Relaxed structures: CuSb2

In CuSb2, a fraction x of the Cu atoms was replaced by Au. Every composition used one cell of 12 atoms with 4 of these sites, and the atoms and the lattice relaxed.

CuSb2 (Pnnm), relaxed in PBEsol (our DFT code):
{"group": "Pnnm", "cell": {"a": 5.237, "b": 6.45, "c": 3.992}, "sites": [["Cu", "2a", 0, 0, 0], ["Sb", "4g", 0.2196, 0.3612, 0]]}

CuSb2 (Pnnm), relaxed in AM05 (VASP):
{"group": "Pnnm", "cell": {"a": 5.227, "b": 6.449, "c": 4.0}, "sites": [["Cu", "2a", 0, 0, 0], ["Sb", "4g", 0.2204, 0.3611, 0]]}

CuSb2 (Pnnm), relaxed in MS-B86bl (VASP):
{"group": "Pnnm", "cell": {"a": 5.208, "b": 6.48, "c": 4.042}, "sites": [["Cu", "2a", 0, 0, 0], ["Sb", "4g", 0.2222, 0.3607, 0]]}

CuSb2 (Pnnm), relaxed in r2SCAN+SOC (our DFT code):
{"group": "Pnnm", "cell": {"a": 5.289, "b": 6.493, "c": 4.044}, "sites": [["Cu", "2a", 0, 0, 0], ["Sb", "4g", 0.2185, 0.364, 0]]}

Cu3AuSb8 (C2/m), relaxed in PBEsol (our DFT code):
{"group": "C2/m", "cell": {"a": 10.557, "b": 8.14, "c": 8.366, "beta": 128.96}, "sites": [["Au", "2a", 0, 0, 0], ["Cu", "2b", 0, 0.5, 0], ["Cu", "4h", 0, 0.2493, 0.5], ["Sb", "4i", 0.2015, 0.5, 0.6209], ["Sb", "4i", 0.2059, 0, 0.6416], ["Sb", "8j", 0.0735, 0.2607, 0.8598]]}

Cu3AuSb8 (C2/m), relaxed in r2SCAN+SOC (our DFT code):
{"group": "C2/m", "cell": {"a": 10.672, "b": 8.214, "c": 8.428, "beta": 128.98}, "sites": [["Au", "2a", 0, 0, 0], ["Cu", "2b", 0, 0.5, 0], ["Cu", "4h", 0, 0.2493, 0.5], ["Sb", "4i", 0.2021, 0.5, 0.6213], ["Sb", "4i", 0.2052, 0, 0.6375], ["Sb", "8j", 0.0757, 0.2594, 0.863]]}

CuAuSb4 (Fdd2), relaxed in PBEsol (our DFT code):
{"group": "Fdd2", "cell": {"a": 10.651, "b": 13.136, "c": 8.273}, "sites": [["Au", "8a", 0, 0, 0.0008], ["Cu", "8a", 0, 0, 0.4993], ["Sb", "16b", 0.1055, 0.1888, 0.9899], ["Sb", "16b", 0.1115, 0.1783, 0.5101]]}

CuAuSb4 (Fdd2), relaxed in AM05 (VASP):
{"group": "Fdd2", "cell": {"a": 10.634, "b": 13.123, "c": 8.286}, "sites": [["Au", "8a", 0, 0, 0.0009], ["Cu", "8a", 0, 0, 0.4992], ["Sb", "16b", 0.106, 0.1887, 0.9901], ["Sb", "16b", 0.1118, 0.1785, 0.5099]]}

CuAuSb4 (Fdd2), relaxed in MS-B86bl (VASP):
{"group": "Fdd2", "cell": {"a": 10.674, "b": 13.153, "c": 8.316}, "sites": [["Au", "8a", 0, 0, 0.0014], ["Cu", "8a", 0, 0, 0.4982], ["Sb", "16b", 0.1067, 0.1884, 0.9906], ["Sb", "16b", 0.1116, 0.1784, 0.5096]]}

CuAuSb4 (Fdd2), relaxed in r2SCAN+SOC (our DFT code):
{"group": "Fdd2", "cell": {"a": 10.76, "b": 13.235, "c": 8.331}, "sites": [["Au", "8a", 0, 0, 0.001], ["Cu", "8a", 0, 0, 0.4991], ["Sb", "16b", 0.1052, 0.1889, 0.9911], ["Sb", "16b", 0.1102, 0.1805, 0.5088]]}

CuAuSb4 (Fdd2), relaxed in HSE06 (our DFT code):
{"group": "Fdd2", "cell": {"a": 10.608, "b": 13.239, "c": 8.405}, "sites": [["Au", "8a", 0, 0, 0.0005], ["Cu", "8a", 0, 0, 0.4998], ["Sb", "16b", 0.1053, 0.1888, 0.9914], ["Sb", "16b", 0.1118, 0.1803, 0.5084]]}

CuAu3Sb8 (C2/m), relaxed in PBEsol (our DFT code):
{"group": "C2/m", "cell": {"a": 10.727, "b": 8.429, "c": 8.512, "beta": 128.82}, "sites": [["Au", "2c", 0, 0, 0.5], ["Au", "4g", 0, 0.2508, 0], ["Cu", "2d", 0, 0.5, 0.5], ["Sb", "4i", 0.0675, 0.5, 0.8536], ["Sb", "4i", 0.0864, 0, 0.8767], ["Sb", "8j", 0.2026, 0.2596, 0.6263]]}

CuAu3Sb8 (C2/m), relaxed in r2SCAN+SOC (our DFT code):
{"group": "C2/m", "cell": {"a": 10.855, "b": 8.46, "c": 8.587, "beta": 128.96}, "sites": [["Au", "2c", 0, 0, 0.5], ["Au", "4g", 0, 0.2514, 0], ["Cu", "2d", 0, 0.5, 0.5], ["Sb", "4i", 0.0716, 0.5, 0.8586], ["Sb", "4i", 0.0859, 0, 0.8764], ["Sb", "8j", 0.2034, 0.2585, 0.6251]]}

AuSb2 (Pnnm), relaxed in AM05 (VASP):
{"group": "Pnnm", "cell": {"a": 5.395, "b": 6.705, "c": 4.288}, "sites": [["Au", "2a", 0, 0, 0], ["Sb", "4g", 0.216, 0.3714, 0]]}

AuSb2 (Pnnm), relaxed in MS-B86bl (VASP):
{"group": "Pnnm", "cell": {"a": 5.417, "b": 6.721, "c": 4.298}, "sites": [["Au", "2a", 0, 0, 0], ["Sb", "4g", 0.2163, 0.3712, 0]]}

AuSb2 (Pnnm), relaxed in r2SCAN+SOC (our DFT code):
{"group": "Pnnm", "cell": {"a": 5.473, "b": 6.744, "c": 4.295}, "sites": [["Au", "2a", 0, 0, 0], ["Sb", "4g", 0.2133, 0.3729, 0]]}
